Relaxed structures: C3S2

Hydrostatic pressure was applied to C3S2. The atoms and the lattice relaxed at each pressure.

C3S2 (Cmce), relaxed in rVV10 (our DFT code):
{"group": "Cmce", "cell": {"a": 6.096, "b": 5.15, "c": 12.953}, "sites": [["C", "4a", 0, 0, 0], ["C", "8f", 0, 0.1722, 0.0714], ["S", "8f", 0, 0.119, 0.6594]]}

C3S2 (Cmce), relaxed in r2SCAN+D3(BJ) (our DFT code):
{"group": "Cmce", "cell": {"a": 6.177, "b": 5.16, "c": 13.093}, "sites": [["C", "4a", 0, 0, 0], ["C", "8f", 0, 0.1709, 0.0701], ["S", "8f", 0, 0.122, 0.6562]]}

C3S2 (Cmce), relaxed in LDA (GPAW) (doubtful: it relaxed to a cell whose proportions differ from the given one's by over 8%):
{"group": "Cmce", "cell": {"a": 5.617, "b": 5.015, "c": 12.816}, "sites": [["C", "4a", 0, 0, 0], ["C", "8f", 0, 0.1684, 0.0746], ["S", "8f", 0, 0.1292, 0.6665]]}

C3S2 (Cmce), relaxed in optPBE-vdW (VASP):
{"group": "Cmce", "cell": {"a": 6.337, "b": 5.204, "c": 13.43}, "sites": [["C", "4a", 0, 0, 0], ["C", "8f", 0, 0.1677, 0.0698], ["S", "8f", 0, 0.1292, 0.6554]]}

C3S2 (Cmce), at 0.5 GPa, relaxed in HSE06+D3 (VASP):
{"group": "Cmce", "cell": {"a": 6.347, "b": 5.202, "c": 13.094}, "sites": [["C", "4a", 0, 0, 0], ["C", "8f", 0, 0.1685, 0.0704], ["S", "8f", 0, 0.128, 0.656]]}

C3S2 (Cmce), at 0.5 GPa, relaxed in rVV10 (our DFT code):
{"group": "Cmce", "cell": {"a": 5.973, "b": 5.081, "c": 12.82}, "sites": [["C", "4a", 0, 0, 0], ["C", "8f", 0, 0.1751, 0.0719], ["S", "8f", 0, 0.113, 0.6607]]}

C3S2 (Cmce), at 0.5 GPa, relaxed in r2SCAN+D3(BJ) (our DFT code):
{"group": "Cmce", "cell": {"a": 6.027, "b": 5.077, "c": 12.912}, "sites": [["C", "4a", 0, 0, 0], ["C", "8f", 0, 0.1744, 0.0708], ["S", "8f", 0, 0.1149, 0.658]]}

C3S2 (Cmce), at 0.5 GPa, relaxed in optPBE-vdW (VASP):
{"group": "Cmce", "cell": {"a": 6.177, "b": 5.14, "c": 13.146}, "sites": [["C", "4a", 0, 0, 0], ["C", "8f", 0, 0.1717, 0.0706], ["S", "8f", 0, 0.1205, 0.6572]]}

C3S2 (Cmce), at 0.5 GPa, relaxed in LDA (SIESTA) (doubtful: it relaxed to a cell whose proportions differ from the given one's by over 8%):
{"group": "Cmce", "cell": {"a": 5.505, "b": 4.977, "c": 12.602}, "sites": [["C", "4a", 0, 0, 0], ["C", "8f", 0, 0.1784, 0.0761], ["S", "8f", 0, 0.1096, 0.6695]]}

C3S2 (Cmce), at 1 GPa, relaxed in HSE06+D3 (VASP):
{"group": "Cmce", "cell": {"a": 6.171, "b": 5.132, "c": 12.878}, "sites": [["C", "4a", 0, 0, 0], ["C", "8f", 0, 0.1712, 0.0713], ["S", "8f", 0, 0.1225, 0.6583]]}

C3S2 (Cmce), at 1 GPa, relaxed in rVV10 (our DFT code):
{"group": "Cmce", "cell": {"a": 5.898, "b": 5.051, "c": 12.609}, "sites": [["C", "4a", 0, 0, 0], ["C", "8f", 0, 0.1785, 0.0721], ["S", "8f", 0, 0.1058, 0.6613]]}

C3S2 (Cmce), at 1 GPa, relaxed in r2SCAN+D3(BJ) (our DFT code):
{"group": "Cmce", "cell": {"a": 5.933, "b": 5.043, "c": 12.674}, "sites": [["C", "4a", 0, 0, 0], ["C", "8f", 0, 0.1776, 0.0713], ["S", "8f", 0, 0.1078, 0.6591]]}

C3S2 (Cmce), at 1 GPa, relaxed in optPBE-vdW (VASP):
{"group": "Cmce", "cell": {"a": 6.072, "b": 5.108, "c": 12.859}, "sites": [["C", "4a", 0, 0, 0], ["C", "8f", 0, 0.1756, 0.0711], ["S", "8f", 0, 0.1122, 0.6584]]}

C3S2 (Cmce), at 1 GPa, relaxed in LDA (CP2K):
{"group": "Cmce", "cell": {"a": 5.606, "b": 4.952, "c": 12.256}, "sites": [["C", "4a", 0, 0, 0], ["C", "8f", 0, 0.1816, 0.0736], ["S", "8f", 0, 0.1006, 0.6649]]}

C3S2 (Cmce), at 2 GPa, relaxed in HSE06+D3 (VASP):
{"group": "Cmce", "cell": {"a": 5.936, "b": 5.027, "c": 12.604}, "sites": [["C", "4a", 0, 0, 0], ["C", "8f", 0, 0.176, 0.0723], ["S", "8f", 0, 0.1127, 0.6608]]}

C3S2 (Cmce), at 2 GPa, relaxed in rVV10 (our DFT code):
{"group": "Cmce", "cell": {"a": 5.768, "b": 4.989, "c": 12.375}, "sites": [["C", "4a", 0, 0, 0], ["C", "8f", 0, 0.1827, 0.0725], ["S", "8f", 0, 0.0968, 0.6625]]}

C3S2 (Cmce), at 2 GPa, relaxed in r2SCAN+D3(BJ) (our DFT code):
{"group": "Cmce", "cell": {"a": 5.787, "b": 4.973, "c": 12.411}, "sites": [["C", "4a", 0, 0, 0], ["C", "8f", 0, 0.1821, 0.0719], ["S", "8f", 0, 0.0984, 0.6607]]}

C3S2 (Cmce), at 2 GPa, relaxed in LDA (GPAW):
{"group": "Cmce", "cell": {"a": 5.461, "b": 4.877, "c": 12.016}, "sites": [["C", "4a", 0, 0, 0], ["C", "8f", 0, 0.1863, 0.0744], ["S", "8f", 0, 0.0912, 0.6668]]}

C3S2 (Cmce), at 2 GPa, relaxed in optPBE-vdW (VASP):
{"group": "Cmce", "cell": {"a": 5.901, "b": 5.03, "c": 12.567}, "sites": [["C", "4a", 0, 0, 0], ["C", "8f", 0, 0.1804, 0.0718], ["S", "8f", 0, 0.102, 0.6602]]}
